Relaxed structures: ZrTeS2

Biaxial strain was applied to ZrTeS2 in the (001) plane. Positive strain is tensile. Indices refer to the conventional cell of the ordered crystal (Pm). The atoms and the rest of the lattice relaxed, so that the only stress is the imposed one.

ZrTeS2 (Pm), relaxed in r2SCAN+D3(BJ) (VASP):
{"group": "Pm", "cell": {"a": 5.482, "b": 3.758, "c": 9.408, "beta": 97.33}, "sites": [["S", "1a", 0.956, 0, 0.188], ["S", "1b", 0.0157, 0.5, 0.8266], ["S", "1b", 0.6402, 0.5, 0.8288], ["S", "1b", 0.7427, 0.5, 0.4574], ["Te", "1a", 0.2698, 0, 0.5662], ["Te", "1a", 0.3834, 0, 0.1349], ["Zr", "1a", 0.791, 0, 0.6632], ["Zr", "1b", 0.2013, 0.5, 0.3349]]}

ZrTeS2 (Pm), relaxed in rev-vdW-DF2 (Quantum ESPRESSO):
{"group": "Pm", "cell": {"a": 5.452, "b": 3.69, "c": 9.477, "beta": 98.89}, "sites": [["S", "1a", 0.9335, 0, 0.1835], ["S", "1b", 0.0279, 0.5, 0.8292], ["S", "1b", 0.6427, 0.5, 0.8316], ["S", "1b", 0.7313, 0.5, 0.4571], ["Te", "1a", 0.2625, 0, 0.5654], ["Te", "1a", 0.4179, 0, 0.1411], ["Zr", "1a", 0.7891, 0, 0.6657], ["Zr", "1b", 0.195, 0.5, 0.3264]]}

ZrTeS2 (Pm), +1% biaxial strain in the (001) plane, relaxed in r2SCAN+D3(BJ) (VASP):
{"group": "Pm", "cell": {"a": 5.538, "b": 3.796, "c": 9.331, "beta": 97.11}, "sites": [["S", "1a", 0.9571, 0, 0.1878], ["S", "1b", 0.0133, 0.5, 0.8264], ["S", "1b", 0.6417, 0.5, 0.8286], ["S", "1b", 0.7465, 0.5, 0.4573], ["Te", "1a", 0.2725, 0, 0.5671], ["Te", "1a", 0.3794, 0, 0.135], ["Zr", "1a", 0.7927, 0, 0.6628], ["Zr", "1b", 0.1968, 0.5, 0.3351]]}

ZrTeS2 (Pm), +1% biaxial strain in the (001) plane, relaxed in rev-vdW-DF2 (Quantum ESPRESSO):
{"group": "Pm", "cell": {"a": 5.506, "b": 3.727, "c": 9.413, "beta": 98.83}, "sites": [["S", "1a", 0.9386, 0, 0.1835], ["S", "1b", 0.0248, 0.5, 0.8285], ["S", "1b", 0.6439, 0.5, 0.8315], ["S", "1b", 0.7323, 0.5, 0.4567], ["Te", "1a", 0.2635, 0, 0.5667], ["Te", "1a", 0.413, 0, 0.1411], ["Zr", "1a", 0.789, 0, 0.665], ["Zr", "1b", 0.1949, 0.5, 0.327]]}

ZrTeS2 (Pm), +2% biaxial strain in the (001) plane, relaxed in r2SCAN+D3(BJ) (VASP):
{"group": "Pm", "cell": {"a": 5.593, "b": 3.834, "c": 9.256, "beta": 96.75}, "sites": [["S", "1a", 0.9568, 0, 0.1875], ["S", "1b", 0.0111, 0.5, 0.8265], ["S", "1b", 0.6433, 0.5, 0.8284], ["S", "1b", 0.7523, 0.5, 0.4576], ["Te", "1a", 0.2762, 0, 0.5675], ["Te", "1a", 0.3746, 0, 0.1349], ["Zr", "1a", 0.7955, 0, 0.6625], ["Zr", "1b", 0.1903, 0.5, 0.3351]]}

ZrTeS2 (Pm), +2% biaxial strain in the (001) plane, relaxed in rev-vdW-DF2 (Quantum ESPRESSO):
{"group": "Pm", "cell": {"a": 5.561, "b": 3.764, "c": 9.349, "beta": 98.31}, "sites": [["S", "1a", 0.948, 0, 0.1845], ["S", "1b", 0.0197, 0.5, 0.8276], ["S", "1b", 0.6428, 0.5, 0.8307], ["S", "1b", 0.7366, 0.5, 0.4562], ["Te", "1a", 0.2663, 0, 0.5683], ["Te", "1a", 0.401, 0, 0.1389], ["Zr", "1a", 0.7895, 0, 0.6641], ["Zr", "1b", 0.1961, 0.5, 0.3296]]}

ZrTeS2 (Pm), +3% biaxial strain in the (001) plane, relaxed in r2SCAN+D3(BJ) (VASP):
{"group": "Pm", "cell": {"a": 5.649, "b": 3.871, "c": 9.182, "beta": 96.34}, "sites": [["S", "1a", 0.9561, 0, 0.1872], ["S", "1b", 0.009, 0.5, 0.8268], ["S", "1b", 0.6449, 0.5, 0.828], ["S", "1b", 0.7586, 0.5, 0.4581], ["Te", "1a", 0.2802, 0, 0.5678], ["Te", "1a", 0.3697, 0, 0.1348], ["Zr", "1a", 0.7988, 0, 0.6623], ["Zr", "1b", 0.1826, 0.5, 0.335]]}

ZrTeS2 (Pm), +3% biaxial strain in the (001) plane, relaxed in rev-vdW-DF2 (Quantum ESPRESSO):
{"group": "Pm", "cell": {"a": 5.616, "b": 3.801, "c": 9.282, "beta": 97.35}, "sites": [["S", "1a", 0.9526, 0, 0.1871], ["S", "1b", 0.0157, 0.5, 0.8266], ["S", "1b", 0.6427, 0.5, 0.8293], ["S", "1b", 0.747, 0.5, 0.456], ["Te", "1a", 0.2736, 0, 0.5692], ["Te", "1a", 0.3827, 0, 0.1355], ["Zr", "1a", 0.7939, 0, 0.6628], ["Zr", "1b", 0.1918, 0.5, 0.3336]]}

ZrTeS2 (Pm), +3% biaxial strain in the (001) plane, other dimensions held, relaxed in r2SCAN+D3(BJ) (VASP):
{"group": "Pm", "cell": {"a": 5.647, "b": 3.871, "c": 9.411, "beta": 97.6}, "sites": [["S", "1a", 0.9487, 0, 0.1921], ["S", "1b", 0.0175, 0.5, 0.8219], ["S", "1b", 0.6528, 0.5, 0.8219], ["S", "1b", 0.7565, 0.5, 0.4591], ["Te", "1a", 0.2803, 0, 0.5661], ["Te", "1a", 0.3616, 0, 0.1416], ["Zr", "1a", 0.8022, 0, 0.6597], ["Zr", "1b", 0.1803, 0.5, 0.3377]]}

ZrTeS2 (Pm), +3% biaxial strain in the (001) plane, other dimensions held, relaxed in rev-vdW-DF2 (Quantum ESPRESSO):
{"group": "Pm", "cell": {"a": 5.615, "b": 3.801, "c": 9.485, "beta": 99.19}, "sites": [["S", "1a", 0.9445, 0, 0.1905], ["S", "1b", 0.0271, 0.5, 0.8223], ["S", "1b", 0.6541, 0.5, 0.8249], ["S", "1b", 0.7406, 0.5, 0.4568], ["Te", "1a", 0.2721, 0, 0.568], ["Te", "1a", 0.3738, 0, 0.1411], ["Zr", "1a", 0.7966, 0, 0.6607], ["Zr", "1b", 0.1911, 0.5, 0.3356]]}
